Relaxed structures: Ga6Al2P3As5

One point defect at a time was put into Ga6Al2P3As5: As vacancy (site 1 of 5); P-on-As antisite (site 2 of 5). The perfect cell has 32 atoms. Its lattice was held, and the atoms relaxed.

A neutral As vacancy (site 1 of 5) in Ga6Al2P3As5 (Pm), 32-atom cell, spin-polarized, relaxed in r2SCAN:
31
Lattice="0 -7.9078 0 7.9054 0 0 0 -3.9539 11.1799" pbc="T T T"
Al 3.909 -7.894 0.072
Al 3.909 -3.968 0.072
As 1.806 -7.965 1.321
As 1.806 -3.897 1.321
P 5.885 -7.924 1.412
P 5.885 -3.937 1.412
Ga 1.817 -5.931 2.717
Ga 5.953 -5.931 2.757
Ga 1.908 -1.977 2.842
Ga 5.956 -1.977 2.794
As 3.885 -5.931 4.127
P 7.874 -5.931 4.18
As 3.965 -1.977 4.248
P 7.888 -1.977 4.228
Al 3.99 -7.857 5.64
Ga 7.899 -7.889 5.563
Al 3.99 -4.005 5.64
Ga 7.899 -3.973 5.563
P 1.975 -7.932 6.953
P 1.975 -3.93 6.953
As 6.001 -7.763 7.102
As 6.001 -4.099 7.102
Ga 2.397 -5.931 8.087
Ga 5.95 -9.885 8.29
Ga 1.979 -9.885 8.385
Ga 6.437 -5.931 8.945
As 3.978 -9.885 9.785
As 7.868 -9.885 9.764
As 4.055 -5.931 9.841
Ga 7.679 -7.754 10.99
Ga 7.679 -4.108 10.99

A neutral As vacancy (site 1 of 5) in Ga6Al2P3As5 (Pm), 32-atom cell, spin-polarized, relaxed in PBEsol:
31
Lattice="0 -7.8945 0 7.8965 0 -0.001 -0.0014 -3.9473 11.153" pbc="T T T"
Al 3.902 -7.882 0.075
Al 3.902 -3.96 0.075
As 1.785 -7.961 1.307
As 1.785 -3.881 1.307
P 5.881 -7.915 1.408
P 5.881 -3.927 1.408
Ga 1.801 -5.921 2.692
Ga 5.95 -5.921 2.746
Ga 1.907 -1.974 2.843
Ga 5.951 -1.974 2.789
As 3.872 -5.921 4.096
P 7.864 -5.921 4.168
As 3.965 -1.974 4.246
P 7.877 -1.974 4.222
Ga 7.885 -7.874 5.549
Ga 7.885 -3.968 5.549
Al 3.988 -7.832 5.634
Al 3.988 -4.01 5.634
P 1.966 -7.923 6.934
P 1.966 -3.918 6.934
As 6 -7.725 7.102
As 6 -4.117 7.102
Ga 2.4 -5.921 8.061
Ga 5.947 -9.868 8.257
Ga 1.976 -9.868 8.368
Ga 6.468 -5.921 8.964
As 7.855 -9.868 9.746
As 3.981 -9.868 9.757
As 4.072 -5.921 9.811
Ga 7.655 -7.712 10.942
Ga 7.655 -4.129 10.942

A neutral P-on-As antisite (site 2 of 5) in Ga6Al2P3As5 (Pm), 32-atom cell, relaxed in r2SCAN:
32
Lattice="0 -7.9078 0 7.9054 0 0 0 -3.9539 11.1799" pbc="T T T"
Ga 7.87 -7.91 0.032
Ga 7.87 -3.951 0.032
Al 3.996 -3.909 0.004
Al 3.996 -0.045 0.004
As 1.975 -7.918 1.405
P 5.938 -7.918 1.412
As 1.975 -3.944 1.405
P 5.938 -3.944 1.412
Ga 1.94 -5.931 2.814
Ga 5.968 -5.931 2.767
Ga 1.924 -1.977 2.839
Ga 5.982 -1.977 2.788
P 0.002 -5.931 4.177
As 3.955 -5.931 4.189
P 0 -1.977 4.214
As 3.955 -1.977 4.194
Ga 0.035 -7.893 5.554
Al 3.91 -7.907 5.612
Ga 0.035 -3.969 5.554
Al 3.91 -3.955 5.612
P 1.964 -7.899 6.976
As 5.935 -7.897 6.971
P 1.964 -3.963 6.976
As 5.935 -3.964 6.971
Ga 1.966 -9.885 8.323
Ga 5.937 -9.885 8.373
Ga 2.003 -5.931 8.36
Ga 5.897 -5.931 8.411
As 0.001 -9.885 9.787
As 3.95 -9.885 9.785
As 0 -5.931 9.787
P 3.951 -5.931 9.778

A neutral P-on-As antisite (site 2 of 5) in Ga6Al2P3As5 (Pm), 32-atom cell, relaxed in PBEsol:
32
Lattice="0 -7.8945 0 7.8965 0 -0.001 -0.0014 -3.9473 11.153" pbc="T T T"
Ga 7.859 -7.897 0.032
Al 3.994 -3.899 0.004
Ga 7.859 -3.945 0.032
Al 3.994 -0.048 0.004
As 1.972 -7.906 1.402
P 5.934 -7.905 1.411
As 1.972 -3.936 1.402
P 5.934 -3.937 1.411
Ga 1.937 -5.921 2.808
Ga 5.964 -5.921 2.758
Ga 1.918 -1.974 2.834
Ga 5.98 -1.974 2.781
P 0.002 -5.921 4.166
As 3.952 -5.921 4.175
P -0.001 -1.974 4.208
As 3.952 -1.974 4.179
Ga 0.035 -7.878 5.539
Ga 0.035 -3.964 5.539
Al 3.902 -7.894 5.6
Al 3.902 -3.948 5.6
P 1.956 -7.885 6.961
As 5.93 -7.883 6.952
P 1.956 -3.957 6.961
As 5.93 -3.959 6.952
Ga 1.961 -9.868 8.3
Ga 1.999 -5.921 8.338
Ga 5.93 -9.868 8.351
Ga 5.888 -5.921 8.391
P 3.944 -5.921 9.749
As 0 -9.868 9.764
As 3.943 -9.868 9.758
As -0.002 -5.921 9.763
